Relaxed structures from a DFT study of interstitial W in As2Se3 (C2/m)

They can include metastable forms and reference structures, such as a clean host or a free molecule. Learned potentials proposed many of the starting structures, and made any amorphous part.

A periodic cell (20 As, 30 Se and 1 W atoms, charge -2), relaxed in r2SCAN+rVV10 with forces of up to 0.19 eV/Å left:
51
Lattice="-0.8078 0 9.4708 6.8407 -9.333 0.0162 6.8407 9.333 0.0162" pbc="T T T"
Se 5.124 -5.581 0.293
Se 11.931 -0.025 0.334
Se 5.02 -1.762 0.404
Se 4.962 5.623 0.393
Se 4.914 1.863 0.488
As 9.322 -3.51 1.209
As 9.544 3.739 1.199
As 2.703 -2.073 1.283
As 9.594 0.205 1.277
As 2.43 1.564 1.449
Se 6.849 -8.003 2.674
Se 6.984 -3.317 2.716
Se 7.051 3.711 2.686
Se 7.04 0.146 2.764
Se 6.998 7.205 2.787
Se 3.463 -3.74 3.202
Se 3.268 -0.029 3.21
Se 10.277 1.873 3.166
Se 10.262 -1.859 3.269
Se 3.466 3.782 3.466
As 7.801 -5.528 3.925
As 7.956 -1.674 4.131
As 0.985 -0.223 4.111
As 8.039 1.949 4.059
As 8.048 5.463 4.095
As 5.382 -6.065 5.134
As 4.536 5.318 5.099
As 11.493 -0.371 5.208
As 4.493 1.975 5.198
As 5.039 -1.81 5.544
Se 2.743 -1.868 6.278
Se 9.442 0.054 6.35
Se 2.324 1.907 6.335
Se 9.849 3.786 6.287
W 7.395 -5.417 6.37
Se 9.299 -3.69 6.358
Se 5.713 3.653 6.484
Se 5.691 7.446 6.7
Se 5.719 0.149 6.792
Se 5.999 -7.595 6.911
Se 6.028 -3.443 7.173
As 3.556 -3.836 7.979
As 10.449 1.999 8.037
As 10.286 -1.788 8.185
As 3.384 -0.001 8.262
As 3.429 3.731 8.422
Se 7.844 -5.566 9.007
Se 7.869 5.548 9.14
Se 7.836 -1.734 9.19
Se 0.947 -0.055 9.226
Se 7.872 1.916 9.164

A periodic cell (40 As, 60 Se and 1 W atoms, charge -2), relaxed in r2SCAN+rVV10:
101
Lattice="-13.6814 0 -0.0324 -6.0329 9.333 -9.487 -6.0329 -9.333 -9.487" pbc="T T T"
Se -13.8 -0.064 -18.629
As -16.096 0.163 -17.72
Se -11.818 -1.911 -16.158
Se -18.657 0.171 -16.242
Se -11.786 1.845 -16.141
Se -22.262 -0.019 -15.856
Se -15.375 1.889 -15.862
Se -15.464 -1.819 -15.749
As -17.753 -1.699 -14.918
As -17.62 1.938 -14.913
As -10.788 -3.737 -14.824
As -10.786 0.007 -14.784
As -10.723 3.723 -14.757
As -14.376 -3.886 -13.956
As -20.946 1.862 -13.612
As -20.737 -1.876 -13.518
As -13.935 0.037 -13.482
As -13.988 3.769 -13.489
W -18.335 -5.452 -12.699
Se -9.351 -1.902 -12.696
Se -9.504 1.808 -12.685
Se -9.558 5.579 -12.672
Se -9.115 -5.556 -12.629
Se -16.44 -3.703 -12.605
Se -16.217 0.047 -12.64
Se -16.271 3.737 -12.598
Se -13.206 -5.631 -12.444
Se -19.883 0.052 -12.219
Se -19.977 3.688 -12.215
Se -13.066 -1.721 -12.08
Se -13.021 1.963 -12.115
Se -13.067 5.633 -12.145
Se -19.688 -3.438 -11.872
As -8.485 -7.359 -10.965
As -8.524 -3.816 -10.938
As -15.383 -5.588 -10.804
As -15.362 -1.756 -10.82
As -15.545 1.903 -10.766
As -15.585 5.591 -10.783
As -8.65 7.445 -10.769
As -8.64 0.027 -10.662
As -8.8 3.71 -10.634
Se -11.001 -7.438 -9.854
Se -17.866 -5.573 -9.896
Se -10.999 -3.757 -9.86
Se -17.883 -1.83 -9.789
Se -11.038 0.051 -9.795
Se -17.886 1.822 -9.833
Se -17.914 5.599 -9.838
Se -11.03 7.467 -9.822
Se -11.161 3.767 -9.742
Se -14.633 -7.478 -9.152
Se -7.757 -5.601 -9.199
Se -14.627 -3.72 -9.179
Se -7.873 5.598 -9.185
Se -14.71 7.546 -9.187
Se -14.689 -0.033 -9.15
Se -7.91 1.892 -9.093
Se -14.676 3.768 -9.097
Se -7.82 -1.801 -9.025
As -17.038 -3.702 -8.392
As -10.169 -5.605 -8.341
As -10.114 -2.023 -8.168
As -17.071 0.021 -8.205
As -10.37 5.765 -8.18
As -17.082 7.456 -8.202
As -16.959 -7.564 -8.125
As -10.484 1.728 -8.111
As -17.015 3.758 -8.112
Se -12.838 1.37 -6.989
Se -12.731 6.063 -6.951
Se -12.663 -5.628 -6.772
Se -5.79 3.772 -6.768
Se -5.761 -3.723 -6.652
Se -12.705 -2.079 -6.738
Se -5.848 -0.029 -6.719
Se -16.349 1.88 -6.356
Se -16.19 -5.626 -6.285
Se -9.406 -3.741 -6.341
Se -16.22 5.55 -6.342
Se -16.229 -1.878 -6.192
Se -9.572 -0.008 -6.227
Se -9.245 3.808 -6.027
As -11.923 3.837 -5.57
As -11.666 -3.828 -5.403
As -11.859 -0.138 -5.423
As -4.882 1.863 -5.398
As -4.847 -1.889 -5.276
As -15.138 -0.328 -4.444
As -8.355 2.02 -4.364
As -14.356 3.29 -4.384
As -14.987 -3.896 -4.161
As -8.053 -1.831 -4.036
Se -3.484 0.036 -3.2
Se -10.309 -1.872 -3.129
Se -10.518 1.985 -3.089
Se -13.985 -1.953 -2.934
Se -7.168 0 -2.697
Se -13.727 1.708 -2.635
As -9.478 -0.043 -1.295
Se -11.904 -0.013 -0.243

A periodic cell (20 As, 30 Se and 1 W atoms, charge +6), relaxed in r2SCAN+rVV10 with forces of up to 0.21 eV/Å left:
51
Lattice="-0.8078 0 9.4708 6.8407 -9.333 0.0162 6.8407 9.333 0.0162" pbc="T T T"
Se 4.7 -1.865 0.082
Se 4.978 -5.536 0.208
Se 4.973 1.804 0.209
Se 5.093 5.531 0.341
Se 11.93 0.067 0.359
As 2.314 -1.867 1.302
As 2.592 1.774 1.272
As 9.433 3.825 1.29
W 6.644 -1.863 1.444
As 9.616 -3.877 1.533
As 9.617 0.138 1.538
Se 6.989 7.467 2.635
Se 7.167 -7.469 2.805
Se 7.121 -3.678 2.795
Se 7.116 -0.052 2.799
Se 7.173 3.729 2.804
Se 3.42 -3.649 3.046
Se 3.421 -0.079 3.045
Se 3.658 3.675 3.134
Se 10.505 1.922 3.159
Se 10.557 -1.867 3.275
As 1.217 -0.065 4.041
As 8.055 5.663 4.054
As 8.38 -5.923 4.336
As 8.387 2.186 4.343
As 8.665 -1.869 4.702
As 4.894 -5.55 5.297
As 4.733 -1.866 5.304
As 4.893 1.819 5.295
As 11.718 0.078 5.367
As 4.887 5.529 5.36
Se 2.505 1.859 6.044
Se 9.347 3.746 6.061
Se 9.454 -3.746 6.205
Se 2.486 -1.866 6.196
Se 9.451 0.013 6.207
Se 5.768 -7.369 6.702
Se 5.675 -3.714 6.737
Se 5.674 -0.016 6.736
Se 5.77 3.635 6.705
Se 5.675 7.467 6.936
As 3.171 -3.809 8.018
As 3.161 0.069 8.009
As 10.469 -1.87 8.262
As 10.178 1.899 8.326
As 3.338 3.697 8.307
Se 0.863 0.069 9.102
Se 7.706 5.526 9.123
Se 7.877 -5.533 9.263
Se 7.878 1.801 9.268
Se 7.567 -1.862 9.414

A periodic cell (40 As, 60 Se and 1 W atoms, charge +6), relaxed in r2SCAN+rVV10:
101
Lattice="-13.6814 0 -0.0324 -6.0329 9.333 -9.487 -6.0329 -9.333 -9.487" pbc="T T T"
Se -13.855 0.011 -18.592
As -16.32 -0.028 -17.54
Se -11.828 -1.866 -16.364
Se -18.615 -0.006 -16.198
Se -11.765 1.816 -16.155
Se -22.23 -0.051 -15.906
Se -15.434 -1.882 -15.754
Se -15.393 1.859 -15.743
As -10.805 -3.633 -14.95
As -10.806 -0.1 -14.942
As -17.654 -1.874 -14.78
As -17.611 1.836 -14.745
As -10.571 3.419 -14.692
As -14.213 0.111 -13.722
As -20.857 1.865 -13.655
As -14.048 3.797 -13.666
As -14.136 -3.802 -13.646
As -21.086 -1.874 -13.622
Se -9.562 -5.67 -12.928
Se -9.566 1.916 -12.921
Se -16.323 3.774 -12.771
Se -16.331 -3.765 -12.706
Se -16.366 0.023 -12.705
Se -9.458 5.602 -12.745
Se -9.65 -1.879 -12.622
Se -13.088 -5.67 -12.289
Se -13.118 1.931 -12.328
Se -20.084 -3.755 -12.232
Se -20.08 -0.001 -12.237
Se -19.966 3.697 -12.212
Se -13.05 5.623 -12.245
Se -13.255 -1.868 -12.099
As -15.54 -5.678 -10.865
As -9.04 0.121 -10.864
As -15.548 1.942 -10.875
As -15.515 5.651 -10.867
As -9.005 -3.846 -10.838
As -15.347 -1.873 -10.83
As -8.724 -7.501 -10.571
As -8.735 3.774 -10.584
As -8.679 7.471 -10.624
Se -17.869 5.612 -9.924
Se -17.84 -5.607 -9.822
Se -11.239 -3.847 -9.77
Se -18.187 -1.886 -9.795
Se -11.254 0.082 -9.784
Se -17.855 1.874 -9.84
Se -11.114 -7.527 -9.712
Se -11.127 3.794 -9.735
Se -11.054 7.478 -9.743
Se -8.215 -1.859 -9.366
Se -14.663 -7.501 -9.237
Se -7.924 -5.609 -9.181
Se -14.633 -3.786 -9.191
Se -14.646 0.061 -9.213
Se -7.946 1.876 -9.192
Se -14.675 3.769 -9.249
Se -14.659 7.466 -9.238
Se -7.833 5.585 -9.111
As -17.004 -7.583 -8.302
As -17.015 3.855 -8.304
As -17 7.47 -8.258
W -6.187 -1.904 -8.178
As -10.343 -5.626 -8.121
As -16.889 -3.945 -8.119
As -16.928 0.218 -8.147
As -10.341 1.911 -8.119
As -10.299 5.617 -8.07
As -10.573 -1.858 -7.987
Se -5.994 0.009 -6.934
Se -6.007 -3.763 -6.847
Se -12.609 -5.639 -6.669
Se -12.701 -1.85 -6.673
Se -12.632 1.909 -6.683
Se -5.738 3.783 -6.667
Se -12.596 5.608 -6.729
Se -16.109 1.925 -6.453
Se -16.098 -5.674 -6.425
Se -9.486 -3.68 -6.383
Se -9.489 -0.041 -6.399
Se -16.201 5.636 -6.429
Se -9.388 3.72 -6.309
Se -16.051 -1.861 -6.219
As -11.635 0.07 -5.271
As -11.59 3.762 -5.29
As -11.615 -3.794 -5.248
As -4.538 2.184 -5.208
As -4.213 -1.861 -4.705
As -8.012 1.82 -4.162
As -14.825 3.713 -4.168
As -14.784 -3.721 -4.135
As -7.969 -1.862 -4.148
As -14.774 -0.02 -4.132
Se -10.24 -1.856 -3.259
Se -3.416 -0.002 -3.257
Se -10.279 1.844 -3.264
Se -7.014 -0.011 -2.758
Se -13.843 -1.87 -2.742
Se -13.924 1.897 -2.717
As -9.479 -0.041 -1.377
Se -11.832 -0.008 -0.433

A periodic cell (40 As and 60 Se atoms), relaxed in r2SCAN+rVV10:
100
Lattice="-13.6814 0 -0.0324 -6.0329 9.333 -9.487 -6.0329 -9.333 -9.487" pbc="T T T"
Se -13.887 0.006 -18.648
As -16.23 0.004 -17.67
Se -18.682 0.003 -16.251
Se -11.854 -1.864 -16.233
Se -11.852 1.868 -16.227
Se -15.452 -1.87 -15.803
Se -22.298 -0.002 -15.829
Se -15.452 1.868 -15.804
As -10.845 -3.725 -14.861
As -17.683 -1.864 -14.879
As -10.847 0.001 -14.863
As -17.683 1.872 -14.876
As -10.845 3.73 -14.854
As -14.109 -3.738 -13.59
As -20.949 -1.869 -13.613
As -14.112 -0.001 -13.594
As -20.942 1.865 -13.607
As -14.106 3.733 -13.588
Se -9.499 -5.601 -12.658
Se -16.342 -3.735 -12.669
Se -16.343 0.002 -12.672
Se -9.495 1.873 -12.651
Se -16.341 3.742 -12.672
Se -9.495 -1.863 -12.65
Se -9.49 5.601 -12.647
Se -13.106 -5.602 -12.211
Se -19.948 -3.733 -12.24
Se -13.113 -1.868 -12.22
Se -19.944 -0.002 -12.239
Se -13.113 1.867 -12.214
Se -19.938 3.731 -12.243
Se -13.103 5.597 -12.213
As -8.726 -7.473 -10.792
As -15.568 -5.604 -10.799
As -8.727 -3.739 -10.782
As -15.575 -1.871 -10.801
As -8.727 -0.001 -10.788
As -15.57 1.861 -10.799
As -8.725 3.731 -10.79
As -15.57 5.599 -10.802
As -8.712 7.462 -10.781
Se -11.061 -7.472 -9.81
Se -17.908 -5.601 -9.821
Se -11.065 -3.738 -9.808
Se -17.915 -1.869 -9.823
Se -11.063 -0.003 -9.812
Se -17.913 1.863 -9.819
Se -11.06 3.733 -9.813
Se -17.908 5.597 -9.83
Se -11.057 7.464 -9.809
Se -14.702 -7.457 -9.17
Se -7.859 -5.596 -9.159
Se -14.706 -3.729 -9.175
Se -7.866 -1.865 -9.166
Se -14.705 0.006 -9.18
Se -7.86 1.869 -9.157
Se -14.704 3.729 -9.175
Se -7.853 5.603 -9.158
Se -14.701 7.467 -9.175
As -17.039 -7.462 -8.196
As -10.192 -5.594 -8.176
As -17.048 -3.73 -8.197
As -10.21 -1.862 -8.187
As -17.052 0.006 -8.197
As -10.192 1.869 -8.177
As -17.042 3.737 -8.197
As -10.195 5.603 -8.182
As -17.042 7.471 -8.201
Se -12.655 -5.597 -6.763
Se -12.66 -1.865 -6.773
Se -12.661 1.865 -6.769
Se -12.651 5.599 -6.767
Se -5.821 -3.73 -6.738
Se -5.816 0.003 -6.736
Se -5.816 3.736 -6.734
Se -16.268 -5.604 -6.341
Se -9.425 -3.733 -6.321
Se -16.265 -1.869 -6.332
Se -9.428 -0.002 -6.323
Se -16.263 1.866 -6.34
Se -9.423 3.726 -6.32
Se -16.264 5.6 -6.34
As -11.657 -3.729 -5.396
As -4.811 -1.863 -5.369
As -11.662 0.003 -5.401
As -4.805 1.879 -5.362
As -11.656 3.733 -5.396
As -14.913 -3.737 -4.125
As -8.06 -1.869 -4.092
As -14.913 -0.004 -4.125
As -8.067 1.863 -4.097
As -14.913 3.728 -4.122
Se -10.297 -1.862 -3.173
Se -3.458 0.001 -3.162
Se -10.302 1.863 -3.177
Se -13.908 -1.868 -2.759
Se -13.908 1.867 -2.755
Se -7.066 0 -2.725
As -9.536 -0.003 -1.315
Se -11.873 -0.004 -0.345

A periodic cell (40 As, 60 Se and 1 W atoms, charge +6), relaxed in r2SCAN+rVV10:
101
Lattice="-13.6814 0 -0.0324 -6.0329 9.333 -9.487 -6.0329 -9.333 -9.487" pbc="T T T"
Se -14.031 -0.037 -18.646
As -16.353 0 -17.812
W -20.438 1.89 -16.264
Se -11.809 1.871 -16.329
Se -11.781 -1.84 -16.231
Se -18.939 0.123 -16.085
Se -22.207 -0.076 -15.855
Se -15.431 -1.912 -15.82
Se -15.264 1.864 -15.829
As -10.831 -3.724 -14.86
As -10.762 0.034 -14.836
As -10.79 3.703 -14.849
As -17.445 -2.209 -14.596
As -17.085 1.86 -14.354
As -14.12 -3.714 -13.731
As -20.954 -1.892 -13.692
As -13.983 0.01 -13.692
As -13.993 3.716 -13.702
As -20.868 1.863 -13.578
Se -16.405 -3.768 -12.814
Se -9.522 -1.873 -12.752
Se -16.278 0.019 -12.796
Se -9.465 1.865 -12.829
Se -16.293 3.708 -12.809
Se -9.491 -5.624 -12.707
Se -9.512 5.603 -12.75
Se -13.211 -5.555 -12.268
Se -13.128 -1.884 -12.3
Se -19.893 -0.016 -12.337
Se -13.034 1.871 -12.307
Se -19.895 3.741 -12.332
Se -13.138 5.612 -12.308
Se -19.977 -3.72 -12.226
As -8.773 -7.47 -10.91
As -15.609 -5.582 -10.836
As -8.768 -3.695 -10.847
As -8.736 -0.005 -10.803
As -8.727 3.735 -10.793
As -8.767 7.425 -10.843
As -15.473 -1.834 -10.683
As -15.517 1.868 -10.74
As -15.485 5.564 -10.686
Se -11.13 -7.47 -9.921
Se -18.036 -5.589 -9.902
Se -11.117 -3.734 -9.856
Se -11.067 -0.002 -9.889
Se -17.894 1.865 -9.87
Se -11.062 3.742 -9.881
Se -17.912 -1.861 -9.818
Se -17.922 5.589 -9.821
Se -11.113 7.461 -9.847
Se -14.602 -7.459 -9.284
Se -8.002 -5.57 -9.162
Se -14.681 -3.659 -9.19
Se -7.897 -1.85 -9.21
Se -14.663 0.008 -9.188
Se -7.864 1.866 -9.232
Se -14.668 3.736 -9.184
Se -7.883 5.581 -9.212
Se -14.682 7.4 -9.212
As -17.459 -7.473 -8.441
As -10.315 -5.606 -8.333
As -10.221 1.868 -8.258
As -17.083 -3.616 -8.216
As -10.228 -1.831 -8.197
As -17.114 0.043 -8.163
As -17.117 3.697 -8.16
As -10.217 5.563 -8.191
As -17.1 7.358 -8.224
Se -12.667 1.874 -6.909
Se -5.779 -0.002 -6.807
Se -5.785 3.733 -6.805
Se -5.757 -3.752 -6.74
Se -12.89 -5.706 -6.562
Se -12.626 -1.793 -6.62
Se -12.609 5.54 -6.632
Se -16.181 -5.53 -6.362
Se -16.267 -1.86 -6.398
Se -9.411 0.042 -6.397
Se -16.272 1.865 -6.374
Se -9.405 3.688 -6.391
Se -16.266 5.59 -6.4
Se -9.423 -3.681 -6.323
As -11.656 0.133 -5.456
As -11.657 3.617 -5.454
As -4.798 -1.872 -5.367
As -4.823 1.869 -5.389
As -11.438 -3.376 -5.102
As -14.918 -3.717 -4.2
As -8.101 -1.895 -4.245
As -14.879 0.003 -4.111
As -8.138 1.865 -4.147
As -14.871 3.729 -4.117
Se -10.377 -1.823 -3.312
Se -3.464 0.018 -3.213
Se -10.325 1.876 -3.085
Se -7.18 -0.05 -2.778
Se -13.944 -1.875 -2.735
Se -13.952 1.87 -2.691
As -9.568 -0.038 -1.362
Se -12.003 -0.029 -0.417

A periodic cell (20 As, 30 Se and 1 W atoms, charge +6), relaxed in r2SCAN+rVV10 with forces of up to 0.10 eV/Å left:
51
Lattice="-0.8078 0 9.4708 6.8407 -9.333 0.0162 6.8407 9.333 0.0162" pbc="T T T"
Se 5.012 -5.56 0.204
Se 5.001 -1.936 0.227
Se 5.069 1.738 0.234
Se 5.111 5.699 0.222
Se 11.886 0.101 0.256
As 2.612 -1.994 1.244
As 9.816 -3.325 1.29
As 9.515 0.108 1.252
As 2.934 1.47 1.313
As 9.496 3.722 1.38
W 8.727 -5.569 2.001
Se 7.128 3.687 2.575
Se 7.153 -0.049 2.723
Se 7.154 7.442 2.799
Se 7.098 -7.239 3
Se 7.17 -3.946 3.089
Se 3.455 -3.775 3.127
Se 3.606 -0.023 3.134
Se 10.427 -1.869 3.162
Se 10.289 1.88 3.163
Se 3.806 3.76 3.267
As 8.035 1.879 4.049
As 8.043 5.487 4.049
As 8.223 -1.713 4.188
As 1.457 -0.298 4.276
As 7.449 -5.798 4.881
As 4.493 -5.535 5.286
As 4.907 -1.859 5.34
As 11.829 0.047 5.384
As 4.844 1.866 5.439
As 4.933 5.65 5.488
Se 2.568 -1.855 6.048
Se 9.537 -0.001 6.13
Se 9.504 -3.74 6.298
Se 2.556 1.906 6.26
Se 9.188 3.723 6.338
Se 5.745 -7.341 6.685
Se 5.648 -3.727 6.711
Se 5.75 -0.03 6.859
Se 5.843 7.55 6.899
Se 5.675 3.72 6.952
As 10.287 -1.736 8.093
As 3.402 -0.101 8.141
As 3.299 3.789 8.064
As 3.26 -3.808 8.174
As 10.144 1.935 8.178
Se 7.646 -5.581 9.088
Se 7.868 -1.896 9.218
Se 7.829 1.828 9.152
Se 7.76 5.601 9.204
Se 0.966 0.04 9.259

A periodic cell (40 As, 60 Se and 1 W atoms, charge +1, net moment 1 μB), relaxed in r2SCAN+rVV10:
101
Lattice="-13.6814 0 -0.0324 -6.0329 9.333 -9.487 -6.0329 -9.333 -9.487" pbc="T T T"
Se -13.892 -0.04 -18.724
As -16.272 -0.017 -17.72
Se -18.676 -0.001 -16.306
Se -11.777 1.908 -16.28
Se -11.829 -1.819 -16.188
Se -15.465 -1.874 -15.843
Se -22.245 0.008 -15.828
Se -15.412 1.831 -15.822
As -10.825 -3.735 -14.851
As -17.7 -1.878 -14.92
As -17.659 1.861 -14.918
As -10.796 0.053 -14.841
As -11.558 3.879 -14.743
As -14.141 -3.735 -13.68
As -20.964 1.926 -13.662
As -14.24 3.724 -13.653
As -20.907 -1.865 -13.599
As -14.141 0.035 -13.648
Se -9.234 5.593 -12.968
Se -9.499 -5.616 -12.693
Se -16.339 -3.729 -12.738
Se -9.496 -1.851 -12.692
Se -16.366 -0.018 -12.67
Se -9.502 1.92 -12.685
Se -16.478 3.721 -12.637
Se -13.138 -5.615 -12.263
Se -13.135 -1.853 -12.261
Se -13.16 1.881 -12.276
Se -13.209 5.596 -12.284
Se -19.951 -3.736 -12.222
Se -19.964 -0.042 -12.215
Se -19.868 3.645 -12.124
As -8.735 -7.477 -10.89
As -15.472 -5.686 -10.939
As -15.475 -1.783 -10.932
As -8.737 0.003 -10.884
As -15.663 5.603 -10.871
As -8.681 -3.737 -10.785
As -15.593 1.9 -10.791
As -8.665 3.687 -10.782
As -8.676 7.506 -10.79
Se -11.079 -7.443 -9.819
Se -17.87 -5.601 -9.837
Se -11.049 -3.734 -9.785
Se -17.869 -1.883 -9.845
Se -11.081 -0.024 -9.824
Se -17.902 1.798 -9.755
Se -11.066 3.732 -9.846
Se -17.967 5.592 -9.777
Se -11.076 7.472 -9.842
Se -14.631 -7.492 -9.268
Se -14.643 -3.742 -9.268
Se -7.829 -5.623 -9.241
Se -7.825 -1.848 -9.241
Se -14.635 0.023 -9.246
Se -7.852 1.906 -9.225
Se -14.737 3.758 -9.212
Se -14.732 7.46 -9.226
Se -7.855 5.606 -9.142
As -16.943 -3.738 -8.591
As -10.177 -5.618 -8.211
As -10.186 -1.843 -8.216
As -10.236 1.892 -8.227
As -17.067 3.741 -8.196
As -10.201 5.606 -8.222
As -17.066 7.485 -8.199
As -16.924 -7.449 -8.113
As -16.926 -0.012 -8.106
Se -6.102 -3.725 -6.902
Se -12.573 -5.602 -6.79
Se -12.565 -1.867 -6.795
Se -5.753 -0.033 -6.779
Se -12.642 1.874 -6.822
Se -12.68 5.604 -6.795
Se -5.801 3.689 -6.709
Se -9.432 3.739 -6.357
Se -16.268 5.595 -6.356
Se -15.917 -5.704 -6.295
Se -9.372 -3.728 -6.307
Se -15.906 -1.775 -6.318
Se -9.38 0.034 -6.334
Se -16.213 1.849 -6.339
W -17.324 -3.735 -6.089
As -11.589 -3.729 -5.375
As -11.624 0.014 -5.431
As -4.773 1.818 -5.359
As -11.669 3.754 -5.433
As -5.494 -2.007 -5.244
As -14.951 -0.073 -4.194
As -8.12 1.823 -4.166
As -8.201 -1.873 -4.148
As -14.88 3.726 -4.116
As -14.528 -3.74 -4.023
Se -10.454 -1.856 -3.163
Se -3.484 -0.061 -3.2
Se -10.343 1.887 -3.195
Se -7.146 -0.015 -2.77
Se -13.936 1.899 -2.747
Se -13.851 -1.78 -2.637
As -9.569 -0.034 -1.313
Se -11.893 0.059 -0.251

A periodic cell (20 As, 30 Se and 1 W atoms, charge +1, net moment 1 μB), relaxed in r2SCAN+rVV10:
51
Lattice="-0.8078 0 9.4708 6.8407 -9.333 0.0162 6.8407 9.333 0.0162" pbc="T T T"
Se 5.085 -5.623 0.202
Se 5.079 -1.842 0.2
Se 11.993 -0.056 0.195
Se 5.152 1.924 0.174
Se 5.033 5.598 0.364
As 9.532 -3.731 1.19
As 2.751 1.881 1.346
As 2.751 -1.878 1.362
As 9.598 -0.01 1.362
As 9.594 3.749 1.373
Se 6.53 -3.728 2.38
Se 7.276 -7.434 2.704
Se 7.273 -0.03 2.699
Se 7.275 3.651 2.782
Se 7.268 7.543 2.783
Se 3.509 -3.738 3.234
Se 10.712 -1.814 3.324
Se 3.642 0.025 3.268
Se 10.482 1.843 3.283
Se 3.872 3.677 3.309
As 7.338 -5.331 4.025
As 7.341 -2.13 4.028
As 8.101 5.601 4.141
W 9.481 -3.734 4.164
As 1.435 0.032 4.206
As 8.273 1.824 4.22
As 5.117 5.597 4.964
As 4.702 -5.637 5.374
As 4.699 -1.832 5.372
As 11.584 -0.022 5.378
As 4.742 1.882 5.361
Se 9.373 -0.069 6.323
Se 2.528 1.934 6.301
Se 8.936 -3.73 6.437
Se 2.417 -1.817 6.356
Se 9.26 3.682 6.374
Se 5.733 -7.429 6.743
Se 5.728 -0.041 6.746
Se 5.649 3.825 6.715
Se 5.65 7.369 6.717
Se 5.616 -3.732 6.792
As 3.319 0.018 8.079
As 10.164 1.852 8.095
As 3.376 -3.737 8.183
As 10.325 -1.829 8.172
As 3.48 3.691 8.153
Se 7.839 -5.592 9.342
Se 7.841 -1.876 9.342
Se 1.035 0.068 9.292
Se 7.881 1.793 9.304
Se 7.812 5.6 9.372

A periodic cell (20 As, 30 Se and 1 W atoms, charge +1, net moment 1 μB), relaxed in r2SCAN+rVV10 with forces of up to 0.17 eV/Å left:
51
Lattice="-0.8078 0 9.4708 6.8407 -9.333 0.0162 6.8407 9.333 0.0162" pbc="T T T"
Se 5.211 -5.41 0.237
W 7.203 -3.562 0.201
Se 5.058 -1.961 0.228
Se 5.075 1.861 0.339
Se 11.768 0.016 0.369
Se 4.643 5.514 0.425
As 9.387 0.021 1.196
As 2.399 -1.873 1.256
As 2.739 1.662 1.329
As 9.681 3.967 1.37
As 9.209 -3.983 1.639
Se 6.673 -3.507 2.707
Se 7.017 0.203 2.71
Se 7.11 7.416 2.695
Se 7.209 3.73 2.779
Se 7.204 -7.44 2.945
Se 9.979 -1.992 2.99
Se 3.479 -0.011 3.096
Se 3.468 -3.671 3.212
Se 10.433 1.799 3.35
Se 3.781 3.631 3.479
As 7.782 -1.742 3.988
As 1.286 -0.055 4.113
As 8.069 1.902 4.175
As 8.121 5.584 4.207
As 8.396 -5.872 4.465
As 4.582 -5.966 4.998
As 4.79 2.115 5.14
As 11.759 -0.218 5.439
As 4.929 5.68 5.464
As 5.083 -1.774 5.679
Se 2.525 1.833 6.058
Se 2.744 -1.817 6.176
Se 9.364 3.695 6.194
Se 9.434 -3.636 6.354
Se 9.479 -0.064 6.352
Se 5.799 -7.6 6.517
Se 5.783 3.797 6.678
Se 5.909 7.432 6.932
Se 5.799 -3.737 7.033
Se 5.877 0.107 7.013
As 3.368 -3.731 7.974
As 10.146 1.691 8.091
As 3.134 3.905 8.131
As 10.187 -1.931 8.249
As 3.764 0.012 8.27
Se 7.572 -5.691 8.847
Se 7.716 -1.611 8.976
Se 7.904 1.961 9.097
Se 7.751 5.548 9.246
Se 0.938 0.023 9.258

A periodic cell (40 As, 60 Se and 1 W atoms, charge +1, net moment 1 μB), relaxed in r2SCAN+rVV10:
101
Lattice="-13.6814 0 -0.0324 -6.0329 9.333 -9.487 -6.0329 -9.333 -9.487" pbc="T T T"
Se -13.864 0.061 -18.592
As -16.207 0.063 -17.651
Se -11.8 -1.883 -16.264
Se -18.667 0.062 -16.274
Se -11.747 1.886 -16.01
Se -22.246 0.021 -15.938
Se -15.459 -1.841 -15.835
Se -15.393 1.891 -15.811
As -10.768 -3.698 -14.851
As -17.706 -1.81 -14.907
As -17.626 1.877 -14.884
As -10.768 -0.086 -14.844
As -10.557 3.483 -14.51
As -20.975 2.12 -13.906
As -14.085 3.76 -13.655
As -14.137 -3.725 -13.647
As -14.027 0.021 -13.612
As -20.761 -1.824 -13.408
Se -9.522 1.879 -12.858
Se -9.588 -5.628 -12.667
Se -16.392 -3.659 -12.703
Se -9.411 -1.818 -12.748
Se -16.279 0.05 -12.721
Se -16.294 3.749 -12.674
Se -9.482 5.714 -12.583
Se -19.949 3.803 -12.366
Se -13.213 -5.586 -12.281
Se -13.05 1.905 -12.264
Se -13.111 -1.873 -12.212
Se -13.112 5.648 -12.246
Se -19.964 0.058 -12.081
Se -19.96 -3.723 -11.987
As -15.778 -5.505 -10.857
As -8.751 -3.735 -10.912
As -15.568 -1.862 -10.854
As -15.547 1.904 -10.856
As -15.489 5.624 -10.866
As -8.735 -7.559 -10.838
As -8.751 3.831 -10.771
As -8.382 -0.032 -10.741
As -8.709 7.471 -10.694
Se -18.202 -5.721 -10.161
Se -18.054 -1.545 -10.082
Se -17.859 1.974 -9.905
Se -11.009 -7.42 -9.823
Se -11.187 -3.731 -9.783
Se -11.192 0.008 -9.752
Se -11.066 3.747 -9.84
Se -17.879 5.583 -9.84
Se -11.047 7.491 -9.78
W -19.341 -3.504 -9.384
Se -14.743 -7.425 -9.254
Se -7.719 -5.387 -9.229
Se -15.047 -3.769 -9.186
Se -7.785 -1.878 -9.17
Se -14.747 -0.034 -9.18
Se -7.831 1.866 -9.164
Se -14.645 3.775 -9.213
Se -14.667 7.536 -9.245
Se -7.856 5.546 -9.13
As -17.072 0.014 -8.3
As -16.987 3.82 -8.269
As -17.019 -7.546 -8.198
As -10.526 -1.815 -8.221
As -10.239 1.807 -8.243
As -17.03 7.462 -8.238
As -10.15 -5.446 -8.145
As -10.23 5.627 -8.127
As -17.336 -3.981 -7.995
Se -12.574 -5.623 -6.858
Se -6.136 -3.528 -6.846
Se -12.664 -1.881 -6.847
Se -5.89 0.207 -6.82
Se -12.643 5.657 -6.784
Se -12.64 1.935 -6.716
Se -5.78 3.776 -6.729
Se -16.55 -1.988 -6.594
Se -16.202 5.653 -6.379
Se -9.472 -3.696 -6.266
Se -9.444 0.015 -6.333
Se -9.42 3.78 -6.276
Se -16.216 1.838 -6.172
Se -15.995 -5.662 -6.075
As -5.051 -1.713 -5.535
As -11.722 -3.722 -5.426
As -11.581 0.152 -5.292
As -4.893 1.943 -5.35
As -11.643 3.795 -5.35
As -15.185 3.43 -4.45
As -8.166 1.914 -4.209
As -14.875 -3.628 -4.071
As -8.116 -1.818 -4.121
As -14.976 -0.18 -4.122
Se -10.427 1.843 -3.339
Se -10.343 -1.874 -3.186
Se -3.502 -0.007 -3.012
Se -13.972 1.739 -3.028
Se -7.163 0.067 -2.743
Se -13.873 -1.842 -2.64
As -9.511 0.022 -1.351
Se -11.901 0.059 -0.281
